Relaxed structures: Ga4P2AsSb

In Ga4P2AsSb, one P atom in 8 (site 1 of 2) was replaced by C, N or Ge. All runs used one cell of 32 atoms, in which the atoms and the lattice relaxed.

Ga4P2AsSb (P2221), relaxed in r2SCAN:
{"group": "P222_1", "cell": {"a": 5.691, "b": 11.311, "c": 5.676}, "sites": [["As", "2d", 0.5, 0.1206, 0.25], ["Ga", "2a", 0.245, 0, 0.5], ["Ga", "2b", 0.2185, 0.5, 0.5], ["Ga", "4e", 0.2339, 0.2415, 0.0113], ["P", "2c", 0, 0.1207, 0.75], ["P", "2c", 0, 0.3701, 0.25], ["Sb", "2d", 0.5, 0.3716, 0.75]]}

Ga4P2AsSb (P2221), relaxed in PBEsol:
{"group": "P222_1", "cell": {"a": 5.679, "b": 11.272, "c": 5.663}, "sites": [["As", "2d", 0.5, 0.1206, 0.25], ["Ga", "2a", 0.2446, 0, 0.5], ["Ga", "2b", 0.2178, 0.5, 0.5], ["Ga", "4e", 0.2336, 0.2415, 0.0112], ["P", "2c", 0, 0.1208, 0.75], ["P", "2c", 0, 0.3701, 0.25], ["Sb", "2d", 0.5, 0.3718, 0.75]]}

Ga4P2AsSb (P2221), relaxed in r2SCAN+D3(BJ)-ATM:
{"group": "P222_1", "cell": {"a": 5.67, "b": 11.267, "c": 5.655}, "sites": [["As", "2d", 0.5, 0.1205, 0.25], ["Ga", "2a", 0.2449, 0, 0.5], ["Ga", "2b", 0.2182, 0.5, 0.5], ["Ga", "4e", 0.2339, 0.2414, 0.0113], ["P", "2c", 0, 0.1207, 0.75], ["P", "2c", 0, 0.37, 0.25], ["Sb", "2d", 0.5, 0.3717, 0.75]]}

Ga4P2AsSb (P2221), relaxed in HSE06:
{"group": "P222_1", "cell": {"a": 5.698, "b": 11.354, "c": 5.684}, "sites": [["As", "2d", 0.5, 0.1208, 0.25], ["Ga", "2a", 0.2449, 0, 0.5], ["Ga", "2b", 0.2188, 0.5, 0.5], ["Ga", "4e", 0.2338, 0.2416, 0.011], ["P", "2c", 0, 0.1208, 0.75], ["P", "2c", 0, 0.3702, 0.25], ["Sb", "2d", 0.5, 0.3717, 0.75]]}

Ga4P2AsSb (P2221), relaxed in HISS:
{"group": "P222_1", "cell": {"a": 5.658, "b": 11.278, "c": 5.643}, "sites": [["As", "2d", 0.5, 0.1207, 0.25], ["Ga", "2a", 0.2449, 0, 0.5], ["Ga", "2b", 0.2187, 0.5, 0.5], ["Ga", "4e", 0.234, 0.2416, 0.0111], ["P", "2c", 0, 0.1209, 0.75], ["P", "2c", 0, 0.3702, 0.25], ["Sb", "2d", 0.5, 0.3718, 0.75]]}

C substituting for P (site 1 of 2) in Ga4P2AsSb (P2221), 1 in 8, relaxed in r2SCAN:
32
Lattice="-5.6482 0 -5.5934 5.6567 0 -5.6018 0 -11.1946 0" pbc="T T T"
P 0.029 -6.985 -9.719
P -0.005 -1.411 -9.746
Ga -1.314 -8.479 -8.451
Ga 1.392 -0.024 -8.395
Ga 1.088 -5.372 -8.197
Ga -1.15 -2.91 -8.16
P 0.005 -9.849 -6.997
Sb -2.789 -6.975 -6.971
Sb 2.8 -6.975 -7.023
C 0.005 -4.128 -6.997
As -2.779 -1.416 -7.013
As 2.79 -1.416 -6.981
Ga -1.078 -5.372 -5.797
Ga 1.16 -2.91 -5.834
Ga 4.422 -5.598 -5.574
Ga -4.318 -2.701 -5.635
Ga 4.261 -0.051 -5.582
Ga -1.382 -0.024 -5.6
Ga 1.325 -8.479 -5.544
Ga -4.327 -8.448 -5.501
P -0.019 -6.985 -4.275
As -2.823 -9.846 -4.196
As 2.829 -9.842 -4.2
Sb -2.823 -4.221 -4.196
Sb 2.829 -4.108 -4.2
P 0.015 -1.411 -4.248
Ga -1.319 -8.448 -2.891
Ga 1.237 -5.598 -2.827
Ga -1.329 -2.701 -2.757
Ga 1.398 -0.051 -2.819
P 0.001 -9.843 -1.399
P 0.001 -4.146 -1.399

C substituting for P (site 1 of 2) in Ga4P2AsSb (P2221), 1 in 8, relaxed in PBEsol:
32
Lattice="-5.637 0 -5.5771 5.6452 0 -5.5852 0 -11.1537 0" pbc="T T T"
P 0.032 -6.955 -9.684
P -0.008 -1.41 -9.714
Ga -1.311 -8.446 -8.423
Ga 1.388 -0.025 -8.369
Ga 1.08 -5.35 -8.171
Ga -1.144 -2.9 -8.134
P 0.005 -9.813 -6.976
Sb 2.794 -6.945 -7.006
C 0.005 -4.112 -6.976
As -2.773 -1.416 -6.996
As 2.784 -1.416 -6.957
Sb -2.784 -6.945 -6.947
Ga -1.07 -5.35 -5.782
Ga 1.154 -2.9 -5.818
Ga 4.415 -5.577 -5.554
Ga -4.31 -2.694 -5.616
Ga 4.255 -0.052 -5.565
Ga -1.378 -0.025 -5.584
Ga -4.322 -8.415 -5.483
Ga 1.321 -8.446 -5.529
P -0.022 -6.955 -4.268
As -2.817 -9.811 -4.184
As 2.824 -9.804 -4.188
Sb -2.817 -4.218 -4.184
Sb 2.824 -4.085 -4.188
P 0.018 -1.41 -4.239
Ga -1.313 -8.415 -2.884
Ga 1.232 -5.577 -2.822
Ga -1.325 -2.694 -2.752
Ga 1.392 -0.052 -2.811
P 0.001 -9.806 -1.395
P 0.001 -4.131 -1.395

C substituting for P (site 1 of 2) in Ga4P2AsSb (P2221), 1 in 8, relaxed in r2SCAN+D3(BJ)-ATM:
32
Lattice="-5.6286 0 -5.572 5.6361 0 -5.5794 0 -11.1511 0" pbc="T T T"
P 0.029 -6.958 -9.68
P -0.006 -1.406 -9.708
Ga -1.31 -8.446 -8.417
Ga 1.386 -0.023 -8.361
Ga 1.083 -5.351 -8.166
Ga -1.146 -2.897 -8.128
P 0.005 -9.811 -6.97
Sb 2.79 -6.948 -6.996
C 0.005 -4.112 -6.97
As -2.77 -1.411 -6.987
As 2.779 -1.411 -6.952
Sb -2.78 -6.948 -6.943
Ga -1.073 -5.351 -5.774
Ga 1.155 -2.897 -5.811
Ga 4.407 -5.576 -5.551
Ga -4.303 -2.69 -5.613
Ga 4.246 -0.051 -5.56
Ga -1.377 -0.023 -5.578
Ga -4.314 -8.416 -5.48
Ga 1.319 -8.446 -5.522
P -0.02 -6.958 -4.259
As -2.813 -9.809 -4.18
As 2.819 -9.804 -4.184
Sb -2.813 -4.207 -4.18
Sb 2.819 -4.09 -4.184
P 0.016 -1.406 -4.232
Ga -1.313 -8.416 -2.88
Ga 1.231 -5.576 -2.816
Ga 1.392 -0.051 -2.808
Ga -1.324 -2.69 -2.746
P 0.001 -9.806 -1.394
P 0.001 -4.129 -1.394

C substituting for P (site 1 of 2) in Ga4P2AsSb (P2221), 1 in 8, relaxed in HSE06:
32
Lattice="-5.6532 0 -5.6015 5.6645 0 -5.6127 0 -11.2272 0" pbc="T T T"
P -0.005 -1.416 -9.761
P 0.036 -7.006 -9.735
Ga -1.311 -8.5 -8.465
Ga 1.394 -0.023 -8.408
Ga 1.092 -5.384 -8.21
Ga -1.147 -2.921 -8.172
P 0.007 -9.876 -7.009
Sb -2.789 -6.995 -6.982
Sb 2.803 -6.995 -7.035
C 0.007 -4.144 -7.009
As -2.78 -1.423 -7.025
As 2.794 -1.423 -6.993
Ga -1.078 -5.384 -5.808
Ga 1.161 -2.921 -5.846
Ga 1.325 -8.5 -5.553
Ga 4.428 -5.616 -5.583
Ga -4.321 -2.709 -5.64
Ga 4.268 -0.051 -5.593
Ga -1.38 -0.023 -5.609
Ga -4.33 -8.471 -5.512
P -0.022 -7.006 -4.283
P 0.019 -1.416 -4.257
As -2.825 -9.876 -4.203
As 2.834 -9.869 -4.208
Sb -2.825 -4.237 -4.203
Sb 2.834 -4.123 -4.208
Ga -1.321 -8.471 -2.893
Ga 1.239 -5.616 -2.833
Ga -1.329 -2.709 -2.765
Ga 1.399 -0.051 -2.824
P 0.001 -9.87 -1.402
P 0.001 -4.159 -1.402

N substituting for P (site 1 of 2) in Ga4P2AsSb (P2221), 1 in 8, relaxed in r2SCAN:
32
Lattice="-5.6352 0 -5.6169 5.6436 0 -5.6254 0 -11.1682 0" pbc="T T T"
P 0.018 -6.962 -9.755
P 0.009 -1.41 -9.785
Ga -1.311 -8.467 -8.493
Ga 1.387 -0.01 -8.429
Ga 1.103 -5.382 -8.236
Ga -1.162 -2.884 -8.214
P 0.005 -9.822 -7.026
Sb -2.776 -6.964 -7.023
Sb 2.787 -6.964 -7.03
N 0.005 -4.115 -7.026
As -2.762 -1.414 -7.027
As 2.772 -1.414 -7.026
Ga -1.092 -5.382 -5.817
Ga 1.173 -2.884 -5.839
Ga -4.307 -2.701 -5.667
Ga 1.322 -8.467 -5.56
Ga 4.418 -5.587 -5.608
Ga 4.24 -0.056 -5.6
Ga -1.377 -0.01 -5.624
Ga -4.303 -8.413 -5.51
P -0.007 -6.962 -4.298
P 0.001 -1.41 -4.268
As -2.817 -9.824 -4.214
As 2.823 -9.826 -4.218
Sb -2.817 -4.185 -4.214
Sb 2.823 -4.137 -4.218
Ga -1.33 -8.413 -2.917
Ga 1.228 -5.587 -2.828
Ga -1.326 -2.701 -2.761
Ga 1.406 -0.056 -2.836
P 0.001 -9.814 -1.405
P 0.001 -4.133 -1.405

N substituting for P (site 1 of 2) in Ga4P2AsSb (P2221), 1 in 8, relaxed in PBEsol:
32
Lattice="-5.6256 0 -5.6026 5.6334 0 -5.6104 0 -11.1309 0" pbc="T T T"
P 0.008 -1.409 -9.757
P 0.02 -6.936 -9.725
Ga -1.308 -8.438 -8.47
Ga 1.382 -0.009 -8.407
Ga 1.095 -5.362 -8.211
Ga -1.155 -2.876 -8.19
P 0.005 -9.788 -7.008
Sb -2.773 -6.937 -7.004
Sb 2.783 -6.937 -7.012
N 0.005 -4.101 -7.008
As -2.755 -1.412 -7.01
As 2.764 -1.412 -7.006
Ga -1.085 -5.362 -5.806
Ga 1.165 -2.876 -5.827
Ga -4.3 -2.693 -5.651
Ga 4.413 -5.566 -5.59
Ga 4.235 -0.058 -5.585
Ga -1.372 -0.009 -5.609
Ga -4.299 -8.383 -5.496
Ga 1.318 -8.438 -5.546
P -0.01 -6.936 -4.291
P 0.002 -1.409 -4.259
As -2.812 -9.789 -4.203
As 2.818 -9.793 -4.207
Sb -2.812 -4.182 -4.203
Sb 2.818 -4.115 -4.207
Ga -1.324 -8.383 -2.91
Ga 1.222 -5.566 -2.824
Ga -1.324 -2.693 -2.755
Ga 1.4 -0.058 -2.828
P 0.001 -9.782 -1.402
P 0.001 -4.118 -1.402

N substituting for P (site 1 of 2) in Ga4P2AsSb (P2221), 1 in 8, relaxed in r2SCAN+D3(BJ)-ATM:
32
Lattice="-5.6129 0 -5.597 5.6223 0 -5.6064 0 -11.1217 0" pbc="T T T"
P 0.01 -1.404 -9.752
P 0.02 -6.931 -9.718
Ga -1.305 -8.433 -8.464
Ga 1.383 -0.01 -8.4
Ga 1.098 -5.359 -8.205
Ga -1.158 -2.871 -8.186
P 0.006 -9.782 -7.002
Sb -2.765 -6.936 -6.999
Sb 2.777 -6.936 -7.006
N 0.006 -4.095 -7.002
As -2.751 -1.409 -7.003
As 2.763 -1.409 -7.002
Ga -1.087 -5.359 -5.799
Ga 1.169 -2.871 -5.818
Ga 4.404 -5.565 -5.589
Ga -4.291 -2.69 -5.646
Ga 4.225 -0.055 -5.583
Ga -1.371 -0.01 -5.604
Ga -4.286 -8.377 -5.489
Ga 1.317 -8.433 -5.541
P -0.008 -6.931 -4.287
P 0.002 -1.404 -4.253
As -2.805 -9.784 -4.199
As 2.812 -9.786 -4.204
Sb -2.805 -4.172 -4.199
Sb 2.812 -4.12 -4.204
Ga -1.325 -8.377 -2.909
Ga 1.221 -5.565 -2.819
Ga -1.32 -2.69 -2.752
Ga 1.4 -0.055 -2.825
P 0.001 -9.771 -1.4
P 0.001 -4.116 -1.4

N substituting for P (site 1 of 2) in Ga4P2AsSb (P2221), 1 in 8, relaxed in HSE06:
32
Lattice="-5.6321 0 -5.6315 5.635 0 -5.6344 0 -11.1992 0" pbc="T T T"
P 0.016 -6.979 -9.772
P 0.003 -1.421 -9.795
Ga -1.314 -8.487 -8.509
Ga 1.378 -0.006 -8.445
Ga 1.113 -5.403 -8.252
Ga -1.17 -2.899 -8.225
Sb -2.784 -6.981 -7.051
P 0.002 -9.844 -7.041
Sb 2.787 -6.981 -7.031
N 0.002 -4.139 -7.041
As -2.757 -1.418 -7.038
As 2.761 -1.418 -7.044
Ga 1.174 -2.899 -5.857
Ga -1.11 -5.403 -5.831
Ga -4.31 -2.707 -5.681
Ga 1.317 -8.487 -5.574
Ga 4.415 -5.598 -5.612
Ga 4.226 -0.061 -5.604
Ga -1.374 -0.006 -5.637
Ga -4.293 -8.435 -5.527
P -0.012 -6.979 -4.31
P 0.001 -1.421 -4.288
As -2.816 -9.852 -4.224
As 2.818 -9.847 -4.225
Sb -2.816 -4.179 -4.224
Sb 2.818 -4.149 -4.225
Ga -1.338 -8.435 -2.921
Ga 1.221 -5.598 -2.839
Ga -1.322 -2.707 -2.767
Ga 1.41 -0.061 -2.847
P 0 -9.847 -1.408
P 0 -4.143 -1.408

N substituting for P (site 1 of 2) in Ga4P2AsSb (P2221), 1 in 8, relaxed in HISS:
32
Lattice="-5.5989 0 -5.5898 5.5992 0 -5.5901 0 -11.1278 0" pbc="T T T"
P 0.012 -6.937 -9.703
P 0.001 -1.411 -9.721
Ga -1.309 -8.432 -8.445
Ga 1.368 -0.004 -8.382
Ga 1.101 -5.369 -8.193
Ga -1.159 -2.883 -8.161
P 0 -9.779 -6.987
Sb -2.768 -6.935 -6.994
Sb 2.769 -6.935 -6.981
N 0 -4.117 -6.987
As -2.738 -1.409 -6.987
As 2.739 -1.409 -6.988
Ga -1.101 -5.369 -5.782
Ga 1.159 -2.883 -5.814
Ga 4.384 -5.561 -5.568
Ga -4.284 -2.687 -5.642
Ga 4.198 -0.062 -5.56
Ga -1.367 -0.004 -5.593
Ga -4.272 -8.385 -5.489
Ga 1.31 -8.432 -5.53
P -0.012 -6.937 -4.272
P 0 -1.411 -4.254
As -2.799 -9.786 -4.192
As 2.8 -9.784 -4.193
Sb -2.799 -4.149 -4.192
Sb 2.8 -4.117 -4.193
Ga -1.327 -8.385 -2.896
Ga 1.215 -5.561 -2.817
Ga 1.401 -0.062 -2.825
Ga -1.315 -2.687 -2.743
P 0 -9.79 -1.397
P 0 -4.116 -1.397

Ge substituting for P (site 1 of 2) in Ga4P2AsSb (P2221), 1 in 8, spin-polarized, relaxed in r2SCAN:
32
Lattice="-5.672 0 -5.6572 5.6777 0 -5.663 0 -11.4577 0" pbc="T T T"
P -0.006 -7.246 -9.946
P 0.013 -1.357 -9.934
Ga -1.329 -8.694 -8.556
Ga 1.401 -11.452 -8.493
Ga 1.223 -5.8 -8.532
Ga -1.306 -2.694 -8.448
P 0.004 -10.072 -7.075
Sb -2.836 -7.209 -7.058
Sb 2.843 -7.209 -7.092
Ge 0.004 -4.257 -7.075
As -2.843 -1.366 -7.083
As 2.851 -1.366 -7.067
Ga -1.394 -11.452 -5.657
Ga 4.298 -11.439 -5.676
Ga 4.425 -5.719 -5.672
Ga -4.335 -2.771 -5.725
Ga 1.313 -2.694 -5.702
Ga -4.355 -8.714 -5.615
Ga 1.336 -8.694 -5.594
Ga -1.215 -5.8 -5.619
As -2.835 -10.065 -4.244
As 2.84 -10.084 -4.247
P 0.013 -7.246 -4.204
Sb -2.835 -4.28 -4.244
Sb 2.84 -4.241 -4.247
P -0.006 -1.357 -4.216
Ga -1.316 -8.714 -2.872
Ga 1.381 -11.439 -2.817
Ga 1.255 -5.719 -2.821
Ga -1.336 -2.771 -2.762
P 0.001 -10.079 -1.415
P 0.001 -4.238 -1.415

Ge substituting for P (site 1 of 2) in Ga4P2AsSb (P2221), 1 in 8, spin-polarized, relaxed in PBEsol:
32
Lattice="-5.6577 0 -5.6418 5.6651 0 -5.6493 0 -11.426 0" pbc="T T T"
P -0.008 -7.228 -9.926
P 0.017 -1.353 -9.911
Ga 1.397 -11.42 -8.471
Ga -1.324 -8.669 -8.533
Ga 1.214 -5.786 -8.514
Ga -1.298 -2.685 -8.429
P 0.005 -10.043 -7.057
Sb 2.836 -7.186 -7.077
Ge 0.005 -4.247 -7.057
As -2.834 -1.364 -7.066
Sb -2.826 -7.186 -7.037
As 2.844 -1.364 -7.048
Ga 4.291 -11.408 -5.662
Ga 4.416 -5.701 -5.659
Ga -4.323 -2.765 -5.709
Ga 1.307 -2.685 -5.685
Ga -1.388 -11.42 -5.643
Ga -4.346 -8.69 -5.603
Ga 1.333 -8.669 -5.581
Ga -1.205 -5.786 -5.599
As 2.833 -10.057 -4.236
As -2.828 -10.035 -4.232
P 0.017 -7.228 -4.188
Sb -2.828 -4.274 -4.232
Sb 2.833 -4.227 -4.236
P -0.008 -1.353 -4.203
Ga -1.31 -8.69 -2.862
Ga 1.376 -11.408 -2.81
Ga 1.251 -5.701 -2.813
Ga -1.333 -2.765 -2.755
P 0.001 -10.052 -1.411
P 0.001 -4.225 -1.411

Ge substituting for P (site 1 of 2) in Ga4P2AsSb (P2221), 1 in 8, spin-polarized, relaxed in r2SCAN+D3(BJ)-ATM:
32
Lattice="-5.6495 0 -5.6344 5.6564 0 -5.6412 0 -11.4155 0" pbc="T T T"
P -0.006 -7.22 -9.908
P 0.015 -1.352 -9.895
Ga 1.396 -11.409 -8.459
Ga -1.322 -8.662 -8.522
Ga 1.217 -5.779 -8.499
Ga -1.299 -2.683 -8.414
Sb 2.832 -7.183 -7.065
As -2.832 -1.361 -7.055
P 0.004 -10.035 -7.047
Sb -2.824 -7.183 -7.03
Ge 0.004 -4.242 -7.047
As 2.84 -1.361 -7.039
Ga 4.282 -11.397 -5.654
Ga -4.317 -2.76 -5.702
Ga 1.308 -2.683 -5.681
Ga -1.387 -11.409 -5.635
Ga -4.338 -8.683 -5.593
Ga 1.331 -8.662 -5.572
Ga -1.209 -5.779 -5.596
Ga 4.409 -5.698 -5.65
As -2.824 -10.028 -4.227
As 2.829 -10.047 -4.23
P 0.014 -7.22 -4.187
Sb -2.824 -4.265 -4.227
Sb 2.829 -4.225 -4.23
P -0.006 -1.352 -4.2
Ga -1.31 -8.683 -2.86
Ga 1.376 -11.397 -2.807
Ga 1.249 -5.698 -2.81
Ga -1.331 -2.76 -2.751
P 0.001 -10.042 -1.409
P 0.001 -4.222 -1.409
